Relaxed structures: CrNbS4

Biaxial strain was applied to CrNbS4 in the (001) plane. Positive strain is tensile. Indices refer to the conventional cell of the ordered crystal (Cmmm). On the tetragonal axes of the simpler crystal in which Cr and Nb aren't told apart, (001) is of the type {001}. The atoms and the rest of the lattice relaxed, so that the only stress is the imposed one.

CrNbS4 (Cmmm), -0.75% biaxial strain in the (001) plane, spin-polarized, relaxed in PBEsol (VASP):
{"group": "Cmmm", "cell": {"a": 7.964, "b": 8.088, "c": 3.378}, "sites": [["Cr", "2c", 0, 0.5, 0.5], ["Nb", "2a", 0, 0, 0], ["S", "4g", 0.1926, 0.5, 0], ["S", "4j", 0, 0.2117, 0.5]]}

CrNbS4 (Cmmm), -1.5% biaxial strain in the (001) plane, spin-polarized, relaxed in PBEsol (VASP):
{"group": "Cmmm", "cell": {"a": 7.904, "b": 8.027, "c": 3.401}, "sites": [["Cr", "2c", 0, 0.5, 0.5], ["Nb", "2a", 0, 0, 0], ["S", "4g", 0.192, 0.5, 0], ["S", "4j", 0, 0.2116, 0.5]]}

CrNbS4 (Cmmm), -2.25% biaxial strain in the (001) plane, spin-polarized, relaxed in PBEsol (VASP):
{"group": "Cmmm", "cell": {"a": 7.844, "b": 7.966, "c": 3.427}, "sites": [["Cr", "2c", 0, 0.5, 0.5], ["Nb", "2a", 0, 0, 0], ["S", "4g", 0.1914, 0.5, 0], ["S", "4j", 0, 0.2113, 0.5]]}

CrNbS4 (Cmmm), -2.25% biaxial strain in the (001) plane, other dimensions held, spin-polarized, relaxed in PBEsol (VASP):
{"group": "Cmmm", "cell": {"a": 7.844, "b": 7.966, "c": 3.356}, "sites": [["Cr", "2c", 0, 0.5, 0.5], ["Nb", "2a", 0, 0, 0], ["S", "4g", 0.1923, 0.5, 0], ["S", "4j", 0, 0.2134, 0.5]]}
